Rh5CuAl4 (P4/mmm)

This crystal was modelled from Ni5CuAl4 (P4/mmm) by replacing Ni by Rh.

Our DFT code relaxed the cell in r2SCAN, with our DFT code's soft PAW datasets, plane waves to 500 eV, Gaussian smearing of 0.1 eV. That geometry also served for the hybrid HSE06 (our DFT code). A copy was also relaxed with PBEsol (our DFT code).

Computing times, on virtual CPUs of a shared AMD EPYC server
Method | k-points | One run
r2SCAN (our DFT code) | 10×10×2 | 52 s on 1 CPU
PBEsol (our DFT code) | 10×10×2 | 27 s on 1 CPU
SCAN (VASP) | 10×10×2 | not given
HSE06 (our DFT code) | 10×10×2 | 48 s on 4 CPUs
HSEsol (our DFT code) | 10×10×2 | 46 s on 4 CPUs
One run is the wall time to compute the 10-atom cell from scratch, at fixed geometry with those k-points, plus any analysis of its bands, orbitals and charges, which differs between methods.

The resistivity is only the part that phonons cause in a perfect, ordered crystal, by the Boltzmann equation with harmonic phonons and no thermal expansion. In tests, half of 74 compounds measured 1.1 to 2 times r2SCAN's value, or 1.2 to 2.1 times PBEsol's, in part from their defects. A quarter measured more, carbides often several times as much, and a few about a third less than was computed. The mean over directions is the inverse of the mean conductivity, and is near a polycrystal's value. HSE06 tends to make a metal's bands too wide and its moments too large, so a GGA is often nearer to measurement. The density of states is a broadened average over interpolated bands, and can be 20% or more from the value at the Fermi level itself.

The crystal is tetragonal (P4/mmm). Its primitive cell in fractional coordinates:
a, b, c = 2.971, 2.971, 14.837 Å; α, β, γ = 90°, 90°, 90°
Al 0.5 0.5 0.1016
Al 0.5 0.5 0.8984
Al 0.5 0.5 0.3057
Al 0.5 0.5 0.6943
Rh 0 0 0
Rh 0 0 0.1995
Rh 0 0 0.8005
Rh 0 0 0.3981
Rh 0 0 0.6019
Cu 0.5 0.5 0.5

Formation energy (eV/atom): r2SCAN gives −0.952, PBEsol gives −0.881
Volume per atom (Å³): r2SCAN gives 13.10, PBEsol gives 13.00
Resistivity from phonons at 300 K (mean over directions), in μΩ cm: r2SCAN gives 8.34, PBEsol gives 8.66
Bulk modulus (GPa): PBEsol gives 213
Density of states at E_F (states/eV per atom): r2SCAN gives 0.28, HSE06 gives 0.19, PBEsol gives 0.30

It has no band gap in r2SCAN, and the states at the Fermi level are mainly Rh d. It has none in HSE06 or HSEsol either.

At 0 K, r2SCAN finds no imaginary vibration in a supercell of 500 atoms.